Relaxed structures: SrHN

Films of SrHN were cut with (001), (010), (100) or (110) faces. Each has the bulk's composition, and bare surfaces. Indices refer to the conventional cell of the ordered crystal (Cmcm). The in-plane lattice was held at the bulk's, and all atoms relaxed.

SrHN (Cmcm), relaxed in TM (VASP):
{"group": "Cmcm", "cell": {"a": 5.219, "b": 6.237, "c": 5.467}, "sites": [["H", "4c", 0, 0.3663, 0.25], ["N", "4c", 0, 0.1978, 0.25], ["Sr", "4c", 0, 0.1923, 0.75]]}

The (001) surface of SrHN (Cmcm), 13.6 Å film, relaxed in TM (VASP):
15
Lattice="4.0656 0.0433 0 -0.7582 3.9945 0 0 0 23.8434" pbc="T T F"
H 0.432 3.02 5.584
Sr 3.051 0.875 6.641
N 0.25 3.169 6.607
Sr 0.288 3.138 9.136
N 3.191 0.76 9.208
H 2.42 1.391 9.545
Sr 3.331 0.645 11.922
H 1.194 2.395 11.922
N 0.381 3.061 11.922
H 2.42 1.391 14.299
N 3.191 0.76 14.636
Sr 0.288 3.138 14.707
Sr 3.051 0.875 17.202
N 0.25 3.169 17.236
H 0.432 3.02 18.259

The (010) surface of SrHN (Cmcm), 12.6 Å film, relaxed in HSE06 (our DFT code):
24
Lattice="5.452 0 0 0 5.1838 0 0 0 23.8328" pbc="T T F"
H 1.363 2.592 6.448
Sr 1.363 0 6.914
N 4.089 0 6.938
N 1.363 2.592 7.484
Sr 4.089 2.592 7.546
H 4.089 0 7.981
H 1.363 0 9.638
Sr 1.363 2.592 9.945
N 4.089 2.592 10.003
N 1.363 0 10.671
Sr 4.089 0 10.715
H 4.089 2.592 11.036
H 1.363 2.592 12.796
Sr 1.363 0 13.118
N 4.089 0 13.161
N 1.363 2.592 13.83
Sr 4.089 2.592 13.888
H 4.089 0 14.195
H 1.363 0 15.852
Sr 1.363 2.592 16.286
N 4.089 2.592 16.349
N 1.363 0 16.895
Sr 4.089 0 16.918
H 4.089 2.592 17.385

The (010) surface of SrHN (Cmcm), 12.6 Å film, relaxed in PBEsol (our DFT code):
24
Lattice="5.4217 0 0 0 5.1511 0 0 0 23.8328" pbc="T T F"
H 1.355 2.576 6.495
Sr 1.355 0 6.97
N 4.066 0 6.994
N 1.355 2.576 7.543
Sr 4.066 2.576 7.601
H 4.066 0 8.049
H 1.355 0 9.644
Sr 1.355 2.576 9.98
N 4.066 2.576 10.029
N 1.355 0 10.69
Sr 4.066 0 10.721
H 4.066 2.576 11.075
H 1.355 2.576 12.758
Sr 1.355 0 13.112
N 4.066 0 13.143
N 1.355 2.576 13.804
Sr 4.066 2.576 13.853
H 4.066 0 14.189
H 1.355 0 15.784
Sr 1.355 2.576 16.232
N 4.066 2.576 16.29
N 1.355 0 16.839
Sr 4.066 0 16.863
H 4.066 2.576 17.337

The (010) surface of SrHN (Cmcm), 12.6 Å film, relaxed in r2SCAN (our DFT code):
24
Lattice="5.4645 0 0 0 5.2076 0 0 0 23.8328" pbc="T T F"
H 1.366 2.604 6.481
Sr 1.366 0 6.957
N 4.098 0 6.97
N 1.366 2.604 7.52
Sr 4.098 2.604 7.572
H 4.098 0 8.015
H 1.366 0 9.639
Sr 1.366 2.604 9.98
N 4.098 2.604 10.028
N 1.366 0 10.675
Sr 4.098 0 10.709
H 4.098 2.604 11.064
H 1.366 2.604 12.768
Sr 1.366 0 13.124
N 4.098 0 13.158
N 1.366 2.604 13.805
Sr 4.098 2.604 13.852
H 4.098 0 14.194
H 1.366 0 15.818
Sr 1.366 2.604 16.261
N 4.098 2.604 16.313
N 1.366 0 16.863
Sr 4.098 0 16.876
H 4.098 2.604 17.351

The (010) surface of SrHN (Cmcm), 12.6 Å film, relaxed in TM (VASP):
24
Lattice="5.4667 0 0 0 5.2195 0 0 0 23.8328" pbc="T T F"
H 1.367 2.61 6.502
Sr 1.367 0 7.002
N 4.1 0 6.991
N 1.367 2.61 7.556
Sr 4.1 2.61 7.601
H 4.1 0 8.053
H 1.367 0 9.633
Sr 1.367 2.61 10.012
N 4.1 2.61 10.052
N 1.367 0 10.684
Sr 4.1 0 10.705
H 4.1 2.61 11.104
H 1.367 2.61 12.729
Sr 1.367 0 13.128
N 4.1 0 13.148
N 1.367 2.61 13.781
Sr 4.1 2.61 13.821
H 4.1 0 14.2
H 1.367 0 15.78
Sr 1.367 2.61 16.232
N 4.1 2.61 16.277
N 1.367 0 16.842
Sr 4.1 0 16.831
H 4.1 2.61 17.331

The (100) surface of SrHN (Cmcm), 12.9 Å film, relaxed in HSE06 (our DFT code):
30
Lattice="5.452 0 0 0 6.3881 0 0 0 23.3022" pbc="T T F"
H 1.363 1.806 5.562
H 4.089 4.582 5.562
Sr 4.089 1.843 6.612
N 1.363 1.881 6.592
Sr 1.363 4.545 6.612
N 4.089 4.508 6.592
Sr 1.363 1.174 9.008
Sr 4.089 5.214 9.008
N 4.089 1.286 9.066
H 4.089 2.317 9.134
H 1.363 4.071 9.134
N 1.363 5.102 9.066
H 1.363 0.917 11.651
N 1.363 1.95 11.651
Sr 4.089 2.011 11.651
Sr 1.363 4.377 11.651
N 4.089 4.438 11.651
H 4.089 5.471 11.651
N 4.089 1.286 14.237
H 4.089 2.317 14.168
H 1.363 4.071 14.168
N 1.363 5.102 14.237
Sr 1.363 1.174 14.294
Sr 4.089 5.214 14.294
Sr 4.089 1.843 16.69
N 1.363 1.881 16.71
Sr 1.363 4.545 16.69
N 4.089 4.508 16.71
H 1.363 1.806 17.74
H 4.089 4.582 17.74

The (100) surface of SrHN (Cmcm), 12.9 Å film, relaxed in PBEsol (our DFT code):
30
Lattice="5.4217 0 0 0 6.2887 0 0 0 23.3022" pbc="T T F"
H 1.355 1.82 5.587
H 4.066 4.469 5.587
N 1.355 1.848 6.632
Sr 4.066 1.788 6.639
N 4.066 4.44 6.632
Sr 1.355 4.5 6.639
Sr 1.355 1.172 9.027
Sr 4.066 5.117 9.027
N 4.066 1.268 9.083
H 4.066 2.312 9.146
H 1.355 3.977 9.146
N 1.355 5.021 9.083
H 1.355 0.87 11.651
N 1.355 1.916 11.651
Sr 4.066 1.966 11.651
Sr 1.355 4.323 11.651
N 4.066 4.373 11.651
H 4.066 5.419 11.651
N 4.066 1.268 14.22
H 4.066 2.312 14.156
H 1.355 3.977 14.156
N 1.355 5.021 14.22
Sr 1.355 1.172 14.275
Sr 4.066 5.117 14.275
N 1.355 1.848 16.67
Sr 4.066 1.788 16.664
N 4.066 4.44 16.67
Sr 1.355 4.5 16.664
H 1.355 1.82 17.716
H 4.066 4.469 17.716

The (100) surface of SrHN (Cmcm), 12.9 Å film, relaxed in r2SCAN (our DFT code):
30
Lattice="5.4645 0 0 0 6.32 0 0 0 23.3022" pbc="T T F"
H 1.366 1.83 5.534
H 4.098 4.49 5.534
N 1.366 1.836 6.571
Sr 4.098 1.784 6.582
Sr 1.366 4.536 6.582
N 4.098 4.484 6.571
Sr 1.366 1.188 9
Sr 4.098 5.132 9
N 4.098 1.277 9.056
H 4.098 2.311 9.117
H 1.366 4.009 9.117
N 1.366 5.043 9.056
H 1.366 0.882 11.651
N 1.366 1.918 11.651
Sr 4.098 1.968 11.651
Sr 1.366 4.352 11.651
N 4.098 4.402 11.651
H 4.098 5.438 11.651
N 4.098 1.277 14.246
H 4.098 2.311 14.185
H 1.366 4.009 14.185
N 1.366 5.043 14.246
Sr 1.366 1.188 14.302
Sr 4.098 5.132 14.302
N 1.366 1.836 16.732
Sr 4.098 1.784 16.72
Sr 1.366 4.536 16.72
N 4.098 4.484 16.732
H 1.366 1.83 17.769
H 4.098 4.49 17.769

The (100) surface of SrHN (Cmcm), 12.9 Å film, relaxed in TM (VASP):
30
Lattice="5.4667 0 0 0 6.2354 0 0 0 23.3022" pbc="T T F"
H 1.367 1.81 5.504
H 4.1 4.426 5.504
Sr 4.1 1.703 6.564
N 1.367 1.756 6.552
Sr 1.367 4.532 6.564
N 4.1 4.48 6.552
Sr 1.367 1.196 8.998
Sr 4.1 5.04 8.998
N 4.1 1.264 9.054
H 4.1 2.314 9.099
H 1.367 3.922 9.099
N 1.367 4.971 9.054
H 1.367 0.825 11.651
N 1.367 1.877 11.651
Sr 4.1 1.924 11.651
Sr 1.367 4.311 11.651
N 4.1 4.359 11.651
H 4.1 5.41 11.651
N 4.1 1.264 14.249
H 4.1 2.314 14.203
H 1.367 3.922 14.203
N 1.367 4.971 14.249
Sr 1.367 1.196 14.304
Sr 4.1 5.04 14.304
Sr 4.1 1.703 16.738
N 1.367 1.756 16.75
Sr 1.367 4.532 16.738
N 4.1 4.48 16.75
H 1.367 1.81 17.798
H 4.1 4.426 17.798

The (110) surface of SrHN (Cmcm), 12.0 Å film, relaxed in HSE06 (our DFT code):
18
Lattice="5.452 0 0 0 4.1134 0 0 0 23.8493" pbc="T T F"
H 1.363 3.316 6.322
N 1.363 3.903 7.17
Sr 4.089 3.935 7.25
Sr 1.363 1.717 8.59
N 4.089 1.756 8.672
H 4.089 2.497 9.391
H 1.363 3.988 10.468
N 1.363 0.653 11.146
Sr 4.089 0.69 11.201
Sr 1.363 2.55 12.648
N 4.089 2.587 12.703
H 4.089 3.366 13.381
H 1.363 0.744 14.459
N 1.363 1.484 15.178
Sr 4.089 1.523 15.259
Sr 1.363 3.419 16.599
N 4.089 3.451 16.68
H 4.089 4.038 17.527

The (110) surface of SrHN (Cmcm), 12.0 Å film, relaxed in PBEsol (our DFT code):
18
Lattice="5.4217 0 0 0 4.0645 0 0 0 23.8493" pbc="T T F"
H 1.355 3.283 6.39
N 1.355 3.906 7.226
Sr 4.066 3.934 7.283
Sr 1.355 1.744 8.647
N 4.066 1.782 8.71
H 4.066 2.524 9.445
H 1.355 3.929 10.464
N 1.355 0.65 11.154
Sr 4.066 0.679 11.196
Sr 1.355 2.522 12.653
N 4.066 2.552 12.695
H 4.066 3.337 13.385
H 1.355 0.677 14.404
N 1.355 1.419 15.14
Sr 4.066 1.458 15.202
Sr 1.355 3.332 16.566
N 4.066 3.36 16.623
H 4.066 3.984 17.459

The (110) surface of SrHN (Cmcm), 12.0 Å film, relaxed in r2SCAN (our DFT code):
18
Lattice="5.4645 0 0 0 4.0945 0 0 0 23.8493" pbc="T T F"
H 1.366 3.314 6.358
N 1.366 3.943 7.178
Sr 4.098 3.97 7.236
Sr 1.366 1.764 8.618
N 4.098 1.801 8.682
H 4.098 2.543 9.405
H 1.366 3.968 10.46
N 1.366 0.653 11.142
Sr 4.098 0.685 11.186
Sr 1.366 2.541 12.663
N 4.098 2.572 12.707
H 4.098 3.352 13.389
H 1.366 0.683 14.444
N 1.366 1.424 15.167
Sr 4.098 1.462 15.231
Sr 1.366 3.35 16.613
N 4.098 3.377 16.672
H 4.098 4.006 17.492

The (110) surface of SrHN (Cmcm), 12.0 Å film, relaxed in TM (VASP):
18
Lattice="5.4667 0 0 0 4.066 0 0 0 23.8493" pbc="T T F"
H 1.367 3.33 6.378
N 1.367 3.999 7.182
Sr 4.1 4.016 7.235
Sr 1.367 1.823 8.652
N 4.1 1.86 8.706
H 4.1 2.609 9.442
H 1.367 3.93 10.445
N 1.367 0.654 11.137
Sr 4.1 0.68 11.172
Sr 1.367 2.523 12.677
N 4.1 2.549 12.712
H 4.1 3.339 13.405
H 1.367 0.594 14.407
N 1.367 1.343 15.143
Sr 4.1 1.38 15.198
Sr 1.367 3.253 16.614
N 4.1 3.27 16.668
H 4.1 3.939 17.472
